Relaxed structures: SrTiO3

In SrTiO3, a fraction x of the Sr atoms was replaced by Ba. Every composition used one cell of 10 atoms with 2 of these sites, and the atoms and the lattice relaxed.

SrTiO3 (I4/mcm), relaxed in PBEsol+U (VASP):
{"group": "I4/mcm", "cell": {"a": 5.525, "c": 7.884}, "sites": [["O", "4a", 0, 0, 0.25], ["O", "8h", 0.2196, 0.2804, 0], ["Sr", "4b", 0, 0.5, 0.25], ["Ti", "4c", 0, 0, 0]]}

BaSrTi2O6 (Fm-3m), unstable to distortion according to a learned potential, relaxed in PBE (Quantum ESPRESSO):
{"group": "Fm-3m", "cell": {"a": 7.97}, "sites": [["Ba", "4a", 0, 0, 0], ["O", "24d", 0, 0.25, 0.25], ["Sr", "4b", 0, 0, 0.5], ["Ti", "8c", 0.25, 0.25, 0.25]]}

BaSrTi2O6 (Fm-3m), unstable to distortion according to a learned potential, relaxed in PBEsol+U (VASP):
{"group": "Fm-3m", "cell": {"a": 7.923}, "sites": [["Ba", "4b", 0, 0, 0.5], ["O", "24d", 0, 0.25, 0.25], ["Sr", "4a", 0, 0, 0], ["Ti", "8c", 0.25, 0.25, 0.25]]}

BaTiO3 (Pm-3m), unstable to distortion according to a learned potential, relaxed in PBEsol+U (VASP):
{"group": "Pm-3m", "cell": {"a": 3.996}, "sites": [["Ba", "1b", 0.5, 0.5, 0.5], ["O", "3d", 0, 0, 0.5], ["Ti", "1a", 0, 0, 0]]}
